HfTi2VS8 (Pmmm)

HfTi2VS8 was derived from HfTi2VO8 (Pmmm; itself made from TiO2 by substitution) by replacing O by S.

Method
The geometry is from PBE (our DFT code, 420 eV cutoff) under symmetry constraints. Single-point runs followed with r2SCAN (our DFT code).

Computing times, on virtual CPUs of a shared Intel Xeon (Granite Rapids) server
Method | k-points | One run
PBE (our DFT code) | 9×4×4 | 2 min on 4 CPUs
r2SCAN (our DFT code) | 9×4×4 | 2.1 min on 4 CPUs
HSE06 (our DFT code) | 5×2×2 | 7.3 min on 2 CPUs
One run is the wall time to compute the 12-atom cell from scratch, at fixed geometry with those k-points, plus any analysis of its bands, orbitals and charges, which differs between methods.

A machine-learned potential finds that this structure, once disturbed, distorts and gains at least 15 meV per atom. The density of states is a broadened average over interpolated bands, and can be 20% or more from the value at the Fermi level itself. The formation energy's elemental references include the S8 molecule. Bulk HfTi2VS8 was computed with parallel spins. At its relaxed geometry under PBE, the lower of two antiparallel starts ends within 15 meV per magnetic atom, so the true order is left open.

Properties
Property | PBE | r2SCAN
Formation energy (eV/atom) | −1.099 | n/a
Spin moment per atom (μB) | 0.08 | 0.09
Volume per atom (Å³) | 20.28 | n/a
Density of states within 0.4 eV of E_F (states/eV per atom) | 0.37 | 0.28

It has no band gap in PBE, and the states at the Fermi level are mainly V d and S p. Local-orbital PBE in the program CP2K has no result, as it didn't converge within the allowed steps.

Structure
The crystal is orthorhombic (Pmmm). Its primitive cell in extended XYZ format, in Å:
12
Lattice="0 0 -3.4616 0 -8.4078 0 -8.3634 0 0" pbc="T T T"
S -2.508 0 -1.731
S -4.182 -2.459 0
S -4.182 -5.948 0
S -5.855 0 -1.731
S -6.754 -4.204 -1.731
S 0 -6.807 0
S 0 -1.601 0
S -1.61 -4.204 -1.731
Ti -4.182 0 0
Ti 0 -4.204 0
V 0 0 -1.731
Hf -4.182 -4.204 -1.731